Relaxed structures: Ta2Sn2S7Se

A uniaxial stress strained Ta2Sn2S7Se along [11-20]. Positive strain is tensile. The atoms and the rest of the lattice relaxed, so that the only stress is the imposed one.

Ta2Sn2S7Se (P3m1), -1.5% uniaxial strain along [11-20], relaxed in r2SCAN+D3(BJ):
{"group": "Cm", "cell": {"a": 6.138, "b": 3.477, "c": 24.003, "beta": 90.35}, "sites": [["S", "2a", 0.1646, 0.5, 0.6824], ["S", "2a", 0.1659, 0.5, 0.4384], ["S", "2a", 0.1677, 0.5, 0.9372], ["S", "2a", 0.3316, 0, 0.5595], ["S", "2a", 0.3322, 0, 0.8086], ["S", "2a", 0.3341, 0, 0.3179], ["S", "2a", 0.3353, 0, 0.0634], ["Se", "2a", 0.1685, 0.5, 0.1899], ["Sn", "2a", 0.0015, 0, 0.0002], ["Sn", "2a", 0.4984, 0.5, 0.7454], ["Ta", "2a", 0.0015, 0, 0.2581], ["Ta", "2a", 0.4988, 0.5, 0.499]]}

Ta2Sn2S7Se (P3m1), -1.5% uniaxial strain along [11-20], relaxed in rVV10:
{"group": "Cm", "cell": {"a": 6.246, "b": 3.538, "c": 23.876, "beta": 90.34}, "sites": [["S", "2a", 0.1657, 0.5, 0.6809], ["S", "2a", 0.1664, 0.5, 0.4379], ["S", "2a", 0.1672, 0.5, 0.9353], ["S", "2a", 0.3322, 0, 0.5607], ["S", "2a", 0.3331, 0, 0.3185], ["S", "2a", 0.3332, 0, 0.8105], ["S", "2a", 0.3346, 0, 0.065], ["Se", "2a", 0.1675, 0.5, 0.1882], ["Sn", "2a", 0.0008, 0, 0.9999], ["Sn", "2a", 0.4995, 0.5, 0.7457], ["Ta", "2a", 0.0004, 0, 0.258], ["Ta", "2a", 0.4994, 0.5, 0.4994]]}

Ta2Sn2S7Se (P3m1), -1.5% uniaxial strain along [11-20], relaxed in HSE06+D3(BJ):
{"group": "Cm", "cell": {"a": 6.052, "b": 3.427, "c": 23.122, "beta": 90.4}, "sites": [["S", "2a", 0.1663, 0.5, 0.68], ["S", "2a", 0.1664, 0.5, 0.9356], ["S", "2a", 0.1669, 0.5, 0.4352], ["S", "2a", 0.3326, 0, 0.562], ["S", "2a", 0.3331, 0, 0.3206], ["S", "2a", 0.3338, 0, 0.8107], ["S", "2a", 0.3338, 0, 0.0664], ["Se", "2a", 0.1669, 0.5, 0.1869], ["Sn", "2a", 0, 0, 0.7452], ["Sn", "2a", 0.0001, 0, 0.0009], ["Ta", "2a", 0.0001, 0, 0.2579], ["Ta", "2a", 0.4998, 0.5, 0.4986]]}

Ta2Sn2S7Se (P3m1), -0.75% uniaxial strain along [11-20], relaxed in r2SCAN+D3(BJ):
{"group": "Cm", "cell": {"a": 6.126, "b": 3.504, "c": 23.963, "beta": 90.17}, "sites": [["S", "2a", 0.1654, 0.5, 0.6824], ["S", "2a", 0.1662, 0.5, 0.4385], ["S", "2a", 0.1673, 0.5, 0.9373], ["S", "2a", 0.3324, 0, 0.5594], ["S", "2a", 0.3325, 0, 0.8085], ["S", "2a", 0.3339, 0, 0.3178], ["S", "2a", 0.3344, 0, 0.0634], ["Se", "2a", 0.1678, 0.5, 0.19], ["Sn", "2a", 0.0009, 0, 0.0002], ["Sn", "2a", 0.4989, 0.5, 0.7454], ["Ta", "2a", 0.0009, 0, 0.2581], ["Ta", "2a", 0.4993, 0.5, 0.499]]}

Ta2Sn2S7Se (P3m1), -0.75% uniaxial strain along [11-20], relaxed in rVV10:
{"group": "Cm", "cell": {"a": 6.234, "b": 3.565, "c": 23.829, "beta": 90.17}, "sites": [["S", "2a", 0.1662, 0.5, 0.681], ["S", "2a", 0.1665, 0.5, 0.438], ["S", "2a", 0.167, 0.5, 0.9354], ["S", "2a", 0.3328, 0, 0.5606], ["S", "2a", 0.3331, 0, 0.3184], ["S", "2a", 0.3333, 0, 0.8105], ["S", "2a", 0.334, 0, 0.065], ["Se", "2a", 0.167, 0.5, 0.1882], ["Sn", "2a", 0.0004, 0, 0], ["Sn", "2a", 0.4998, 0.5, 0.7457], ["Ta", "2a", 0.0001, 0, 0.258], ["Ta", "2a", 0.4997, 0.5, 0.4994]]}

Ta2Sn2S7Se (P3m1), -0.75% uniaxial strain along [11-20], relaxed in HSE06+D3(BJ):
{"group": "Cm", "cell": {"a": 6.04, "b": 3.453, "c": 23.089, "beta": 90.21}, "sites": [["S", "2a", 0.1664, 0.5, 0.9357], ["S", "2a", 0.1667, 0.5, 0.68], ["S", "2a", 0.1669, 0.5, 0.4353], ["S", "2a", 0.3329, 0, 0.5619], ["S", "2a", 0.3331, 0, 0.3205], ["S", "2a", 0.3335, 0, 0.0664], ["S", "2a", 0.3338, 0, 0.8106], ["Se", "2a", 0.1667, 0.5, 0.1869], ["Sn", "2a", 0.0003, 0, 0.7452], ["Sn", "2a", 0.4999, 0.5, 0.0009], ["Ta", "2a", 0.4999, 0.5, 0.2579], ["Ta", "2a", 0.4999, 0.5, 0.4986]]}

Ta2Sn2S7Se (P3m1), +0.75% uniaxial strain along [11-20], relaxed in r2SCAN+D3(BJ):
{"group": "Cm", "cell": {"a": 6.103, "b": 3.557, "c": 23.882, "beta": 90.17}, "sites": [["S", "2a", 0.1655, 0.5, 0.5592], ["S", "2a", 0.1662, 0.5, 0.8084], ["S", "2a", 0.1669, 0.5, 0.3176], ["S", "2a", 0.1681, 0.5, 0.0634], ["S", "2a", 0.3323, 0, 0.6825], ["S", "2a", 0.3326, 0, 0.4387], ["S", "2a", 0.3343, 0, 0.9374], ["Se", "2a", 0.3341, 0, 0.1901], ["Sn", "2a", 0.0012, 0, 0.0002], ["Sn", "2a", 0.4992, 0.5, 0.7454], ["Ta", "2a", 0.0006, 0, 0.2581], ["Ta", "2a", 0.4991, 0.5, 0.499]]}

Ta2Sn2S7Se (P3m1), +0.75% uniaxial strain along [11-20], relaxed in rVV10:
{"group": "Cm", "cell": {"a": 6.21, "b": 3.619, "c": 23.735, "beta": 90.16}, "sites": [["S", "2a", 0.1661, 0.5, 0.5605], ["S", "2a", 0.1663, 0.5, 0.8105], ["S", "2a", 0.1668, 0.5, 0.3182], ["S", "2a", 0.1674, 0.5, 0.065], ["S", "2a", 0.3325, 0, 0.681], ["S", "2a", 0.3332, 0, 0.4381], ["S", "2a", 0.3337, 0, 0.9354], ["Se", "2a", 0.334, 0, 0.1883], ["Sn", "2a", 0.0005, 0, 0], ["Sn", "2a", 0.4994, 0.5, 0.7457], ["Ta", "2a", 0.0004, 0, 0.2579], ["Ta", "2a", 0.4997, 0.5, 0.4994]]}

Ta2Sn2S7Se (P3m1), +0.75% uniaxial strain along [11-20], relaxed in HSE06+D3(BJ):
{"group": "Cm", "cell": {"a": 6.014, "b": 3.506, "c": 23.018, "beta": 90.2}, "sites": [["S", "2a", 0.1664, 0.5, 0.5618], ["S", "2a", 0.1667, 0.5, 0.0663], ["S", "2a", 0.1668, 0.5, 0.3203], ["S", "2a", 0.1668, 0.5, 0.8105], ["S", "2a", 0.3328, 0, 0.9358], ["S", "2a", 0.333, 0, 0.6801], ["S", "2a", 0.3337, 0, 0.4355], ["Se", "2a", 0.3337, 0, 0.187], ["Sn", "2a", 0.4998, 0.5, 0.0009], ["Sn", "2a", 0.4999, 0.5, 0.7452], ["Ta", "2a", 0.0001, 0, 0.4986], ["Ta", "2a", 0.0003, 0, 0.2579]]}

Ta2Sn2S7Se (P3m1), +1.5% uniaxial strain along [11-20], relaxed in r2SCAN+D3(BJ):
{"group": "Cm", "cell": {"a": 6.091, "b": 3.583, "c": 23.841, "beta": 90.33}, "sites": [["S", "2a", 0.1648, 0.5, 0.5592], ["S", "2a", 0.166, 0.5, 0.8084], ["S", "2a", 0.1671, 0.5, 0.3175], ["S", "2a", 0.1688, 0.5, 0.0633], ["S", "2a", 0.3315, 0, 0.6825], ["S", "2a", 0.3323, 0, 0.4388], ["S", "2a", 0.3344, 0, 0.9374], ["Se", "2a", 0.3348, 0, 0.1901], ["Sn", "2a", 0.0016, 0, 0.0002], ["Sn", "2a", 0.4987, 0.5, 0.7454], ["Ta", "2a", 0.0012, 0, 0.2581], ["Ta", "2a", 0.4987, 0.5, 0.499]]}

Ta2Sn2S7Se (P3m1), +1.5% uniaxial strain along [11-20], relaxed in rVV10:
{"group": "Cm", "cell": {"a": 6.198, "b": 3.646, "c": 23.687, "beta": 90.32}, "sites": [["S", "2a", 0.1655, 0.5, 0.5604], ["S", "2a", 0.1661, 0.5, 0.8105], ["S", "2a", 0.1668, 0.5, 0.3181], ["S", "2a", 0.1682, 0.5, 0.065], ["S", "2a", 0.3318, 0, 0.681], ["S", "2a", 0.3329, 0, 0.4382], ["S", "2a", 0.334, 0, 0.9354], ["Se", "2a", 0.3345, 0, 0.1883], ["Sn", "2a", 0.001, 0, 0], ["Sn", "2a", 0.499, 0.5, 0.7458], ["Ta", "2a", 0.0008, 0, 0.2579], ["Ta", "2a", 0.4993, 0.5, 0.4994]]}

Ta2Sn2S7Se (P3m1), +1.5% uniaxial strain along [11-20], relaxed in HSE06+D3(BJ):
{"group": "Cm", "cell": {"a": 6.003, "b": 3.532, "c": 22.978, "beta": 90.39}, "sites": [["S", "2a", 0.1658, 0.5, 0.5617], ["S", "2a", 0.1668, 0.5, 0.3202], ["S", "2a", 0.1669, 0.5, 0.8105], ["S", "2a", 0.1673, 0.5, 0.0663], ["S", "2a", 0.3325, 0, 0.6802], ["S", "2a", 0.3329, 0, 0.9359], ["S", "2a", 0.3334, 0, 0.4356], ["Se", "2a", 0.3342, 0, 0.187], ["Sn", "2a", 0.0001, 0, 0.0009], ["Sn", "2a", 0.4997, 0.5, 0.7453], ["Ta", "2a", 0.0006, 0, 0.2579], ["Ta", "2a", 0.4997, 0.5, 0.4986]]}

Ta2Sn2S7Se (P3m1), +1.5% uniaxial strain along [11-20], other dimensions held, relaxed in r2SCAN+D3(BJ):
{"group": "Cm", "cell": {"a": 6.115, "b": 3.583, "c": 23.922, "beta": 90.0}, "sites": [["S", "2a", 0.164, 0.5, 0.4412], ["S", "2a", 0.1647, 0.5, 0.192], ["S", "2a", 0.166, 0.5, 0.6828], ["S", "2a", 0.1681, 0.5, 0.9368], ["S", "2a", 0.3324, 0, 0.3173], ["S", "2a", 0.3333, 0, 0.561], ["S", "2a", 0.3358, 0, 0.0622], ["Se", "2a", 0.3357, 0, 0.8095], ["Sn", "2a", 0.0019, 0, 0.9997], ["Sn", "2a", 0.4985, 0.5, 0.2547], ["Ta", "2a", 0.0009, 0, 0.7419], ["Ta", "2a", 0.4987, 0.5, 0.5011]]}

Ta2Sn2S7Se (P3m1), +1.5% uniaxial strain along [11-20], other dimensions held, relaxed in rVV10:
{"group": "Cm", "cell": {"a": 6.222, "b": 3.646, "c": 23.783, "beta": 90.0}, "sites": [["S", "2a", 0.1641, 0.5, 0.44], ["S", "2a", 0.1645, 0.5, 0.1899], ["S", "2a", 0.1664, 0.5, 0.6822], ["S", "2a", 0.1681, 0.5, 0.9352], ["S", "2a", 0.3321, 0, 0.3187], ["S", "2a", 0.3332, 0, 0.5615], ["S", "2a", 0.3358, 0, 0.0642], ["Se", "2a", 0.3359, 0, 0.8113], ["Sn", "2a", 0.0019, 0, 0.9999], ["Sn", "2a", 0.4983, 0.5, 0.2543], ["Ta", "2a", 0.0012, 0, 0.742], ["Ta", "2a", 0.4988, 0.5, 0.5007]]}

Ta2Sn2S7Se (P3m1), +1.5% uniaxial strain along [11-20], other dimensions held, relaxed in HSE06+D3(BJ):
{"group": "Cm", "cell": {"a": 6.027, "b": 3.532, "c": 23.056, "beta": 90.0}, "sites": [["S", "2a", 0.1641, 0.5, 0.4387], ["S", "2a", 0.1647, 0.5, 0.1899], ["S", "2a", 0.1662, 0.5, 0.68], ["S", "2a", 0.1671, 0.5, 0.9339], ["S", "2a", 0.3326, 0, 0.3196], ["S", "2a", 0.334, 0, 0.5642], ["S", "2a", 0.335, 0, 0.0637], ["Se", "2a", 0.3361, 0, 0.8126], ["Sn", "2a", 0.0011, 0, 0.999], ["Sn", "2a", 0.4986, 0.5, 0.2548], ["Ta", "2a", 0.0012, 0, 0.7421], ["Ta", "2a", 0.4992, 0.5, 0.5014]]}
